Relaxed structures: La3Ni7Cu2

Films of La3Ni7Cu2 with (100) faces were cut to different thicknesses. Each has the bulk's composition, and bare surfaces. Indices refer to the conventional cell of the ordered crystal (C2/m). The in-plane lattice was held at the bulk's, and all atoms relaxed.

La3Ni7Cu2 (C2/m), relaxed in r2SCAN+rVV10:
{"group": "C2/m", "cell": {"a": 8.747, "b": 5.054, "c": 8.701, "beta": 109.62}, "sites": [["Cu", "4i", 0.167, 0.5, 0.0012], ["La", "2a", 0, 0, 0], ["La", "4i", 0.1382, 0, 0.4145], ["Ni", "2d", 0, 0.5, 0.5], ["Ni", "4i", 0.0803, 0.5, 0.2436], ["Ni", "8j", 0.1682, 0.2515, 0.7565]]}

The (100) surface of La3Ni7Cu2 (C2/m), 4.1 Å film, relaxed in r2SCAN:
12
Lattice="5.0793 0 0 0 8.743 0 0 0 15.7602" pbc="T T F"
La 2.54 3.803 6.339
Cu 0 7.811 6.56
Ni 1.34 1.175 6.937
Ni 3.739 1.175 6.937
Ni 0 5.432 7.101
Ni 0 2.891 7.88
La 2.54 7.263 7.88
Ni 0 0.351 8.659
Ni 1.34 4.608 8.824
Ni 3.739 4.608 8.824
Cu 0 6.714 9.2
La 2.54 1.979 9.421

The (100) surface of La3Ni7Cu2 (C2/m), 4.1 Å film, relaxed in PBEsol:
12
Lattice="5.0366 0 0 0 8.6611 0 0 0 15.7602" pbc="T T F"
La 2.518 3.78 6.369
Cu 0 7.728 6.573
Ni 1.329 1.162 6.914
Ni 3.708 1.162 6.914
Ni 0 5.364 7.104
Ni 0 2.864 7.88
La 2.518 7.195 7.88
Ni 0 0.364 8.656
Ni 1.329 4.566 8.846
Ni 3.708 4.566 8.846
Cu 0 6.661 9.188
La 2.518 1.948 9.391

The (100) surface of La3Ni7Cu2 (C2/m), 4.1 Å film, relaxed in r2SCAN+rVV10:
12
Lattice="5.054 0 0 0 8.702 0 0 0 15.7602" pbc="T T F"
La 2.527 3.791 6.338
Cu 0 7.771 6.553
Ni 1.331 1.17 6.922
Ni 3.723 1.17 6.922
Ni 0 5.401 7.108
Ni 0 2.878 7.88
La 2.527 7.229 7.88
Ni 0 0.354 8.652
Ni 1.331 4.586 8.838
Ni 3.723 4.586 8.838
Cu 0 6.686 9.207
La 2.527 1.964 9.422

The (100) surface of La3Ni7Cu2 (C2/m), 8.2 Å film, relaxed in r2SCAN:
24
Lattice="5.0793 0 0 0 8.743 0 0 0 19.8643" pbc="T T F"
La 2.54 3.835 6.371
Cu 0 7.767 6.558
Ni 1.27 1.178 6.755
Ni 3.809 1.178 6.755
Ni 0 5.401 7.254
Ni 0 3.01 7.765
La 2.54 7.217 7.798
Ni 0 0.353 8.643
La 2.54 1.721 9.074
Ni 1.306 4.645 9.126
Ni 3.773 4.645 9.126
Cu 0 6.763 9.31
Cu 2.54 6.281 10.555
Ni 1.233 8.4 10.739
Ni 3.846 8.4 10.739
La 0 2.581 10.79
Ni 2.54 3.949 11.221
Ni 2.54 1.292 12.099
La 0 5.828 12.067
Ni 2.54 7.644 12.611
Ni 1.27 3.123 13.11
Ni 3.81 3.123 13.11
Cu 2.54 5.278 13.306
La 0 0.467 13.494

The (100) surface of La3Ni7Cu2 (C2/m), 8.2 Å film, relaxed in PBEsol:
24
Lattice="5.0366 0 0 0 8.6611 0 0 0 19.8643" pbc="T T F"
La 2.518 3.818 6.436
Cu 0 7.691 6.573
Ni 1.27 1.165 6.758
Ni 3.766 1.165 6.758
Ni 0 5.349 7.263
Ni 0 2.963 7.79
La 2.518 7.176 7.829
Ni 0 0.37 8.645
La 2.518 1.717 9.091
Ni 1.293 4.592 9.14
Ni 3.743 4.592 9.14
Cu 0 6.702 9.309
Cu 2.518 6.221 10.555
Ni 1.225 8.331 10.724
Ni 3.811 8.331 10.724
La 0 2.545 10.774
Ni 2.518 3.891 11.22
La 0 5.747 12.035
Ni 2.518 1.298 12.074
Ni 2.518 7.574 12.601
Ni 1.248 3.097 13.106
Ni 3.789 3.097 13.106
Cu 2.518 5.232 13.291
La 0 0.443 13.428

The (100) surface of La3Ni7Cu2 (C2/m), 8.2 Å film, relaxed in r2SCAN+rVV10:
24
Lattice="5.054 0 0 0 8.702 0 0 0 19.8643" pbc="T T F"
La 2.527 3.831 6.378
Cu 0 7.726 6.556
Ni 1.265 1.172 6.753
Ni 3.789 1.172 6.753
Ni 0 5.373 7.26
Ni 0 2.989 7.777
La 2.527 7.192 7.809
Ni 0 0.353 8.64
La 2.527 1.721 9.077
Ni 1.298 4.619 9.134
Ni 3.756 4.619 9.134
Cu 0 6.731 9.313
Cu 2.527 6.253 10.552
Ni 1.229 8.365 10.731
Ni 3.825 8.365 10.731
La 0 2.561 10.788
Ni 2.527 3.929 11.224
Ni 2.527 1.293 12.088
La 0 5.792 12.055
Ni 2.527 7.611 12.604
Ni 1.262 3.11 13.111
Ni 3.792 3.11 13.111
Cu 2.527 5.257 13.308
La 0 0.45 13.486

The (100) surface of La3Ni7Cu2 (C2/m), 12.3 Å film, relaxed in r2SCAN:
36
Lattice="5.0793 0 0 0 8.743 0 0 0 23.9683" pbc="T T F"
La 2.54 3.825 6.352
Cu 0 7.743 6.556
Ni 1.27 1.167 6.722
Ni 3.809 1.167 6.722
Ni 0 5.361 7.248
Ni 0 2.978 7.767
La 2.54 7.227 7.78
Ni 0 0.378 8.621
La 2.54 1.749 9.047
Ni 1.302 4.616 9.139
Ni 3.777 4.616 9.139
Cu 0 6.755 9.245
Cu 2.54 6.25 10.548
Ni 1.277 8.374 10.631
Ni 3.802 8.374 10.631
La 0 2.592 10.826
Ni 2.54 3.926 11.312
Ni 2.54 1.411 11.984
La 0 5.782 11.984
Ni 2.54 7.639 12.656
La 0 0.229 13.142
Ni 1.277 3.191 13.337
Ni 3.802 3.191 13.337
Cu 2.54 5.314 13.421
Cu 0 4.809 14.724
Ni 1.302 6.949 14.829
Ni 3.777 6.949 14.829
La 2.54 1.073 14.921
Ni 0 2.443 15.348
La 2.54 4.337 16.188
Ni 0 8.586 16.201
Ni 0 6.203 16.72
Ni 1.27 1.654 17.247
Ni 3.809 1.654 17.247
Cu 0 3.821 17.412
La 2.54 7.739 17.616

The (100) surface of La3Ni7Cu2 (C2/m), 12.3 Å film, relaxed in PBEsol:
36
Lattice="5.0366 0 0 0 8.6611 0 0 0 23.9683" pbc="T T F"
La 2.518 3.813 6.442
Cu 0 7.67 6.587
Ni 1.271 1.157 6.746
Ni 3.766 1.157 6.746
Ni 0 5.313 7.272
Ni 0 2.938 7.81
La 2.518 7.188 7.833
Ni 0 0.393 8.64
La 2.518 1.742 9.082
Ni 1.289 4.566 9.168
Ni 3.748 4.566 9.168
Cu 0 6.693 9.263
Cu 2.518 6.197 10.564
Ni 1.262 8.308 10.64
Ni 3.775 8.308 10.64
La 0 2.559 10.833
Ni 2.518 3.881 11.312
Ni 2.518 1.398 11.984
La 0 5.728 11.984
Ni 2.518 7.575 12.656
La 0 0.236 13.136
Ni 1.262 3.148 13.328
Ni 3.775 3.148 13.328
Cu 2.518 5.259 13.404
Cu 0 4.763 14.705
Ni 1.289 6.89 14.8
Ni 3.748 6.89 14.8
La 2.518 1.053 14.887
Ni 0 2.402 15.329
La 2.518 4.268 16.135
Ni 0 8.518 16.158
Ni 0 6.143 16.697
Ni 1.271 1.638 17.222
Ni 3.766 1.638 17.222
Cu 0 3.786 17.381
La 2.518 7.643 17.527

The (100) surface of La3Ni7Cu2 (C2/m), 12.3 Å film, relaxed in r2SCAN+rVV10:
36
Lattice="5.054 0 0 0 8.702 0 0 0 23.9683" pbc="T T F"
La 2.527 3.823 6.368
Cu 0 7.705 6.561
Ni 1.266 1.163 6.731
Ni 3.788 1.163 6.731
Ni 0 5.338 7.263
Ni 0 2.961 7.786
La 2.527 7.203 7.8
Ni 0 0.379 8.628
La 2.527 1.749 9.059
Ni 1.295 4.594 9.153
Ni 3.759 4.594 9.153
Cu 0 6.724 9.258
Cu 2.527 6.224 10.554
Ni 1.27 8.34 10.634
Ni 3.784 8.34 10.634
La 0 2.578 10.832
Ni 2.527 3.907 11.316
Ni 2.527 1.404 11.984
La 0 5.755 11.984
Ni 2.527 7.603 12.653
La 0 0.23 13.136
Ni 1.27 3.171 13.335
Ni 3.784 3.171 13.335
Cu 2.527 5.286 13.415
Cu 0 4.787 14.711
Ni 1.295 6.917 14.815
Ni 3.759 6.917 14.815
La 2.527 1.06 14.909
Ni 0 2.429 15.34
La 2.527 4.307 16.168
Ni 0 8.549 16.182
Ni 0 6.173 16.705
Ni 1.266 1.646 17.238
Ni 3.788 1.646 17.238
Cu 0 3.805 17.407
La 2.527 7.687 17.6
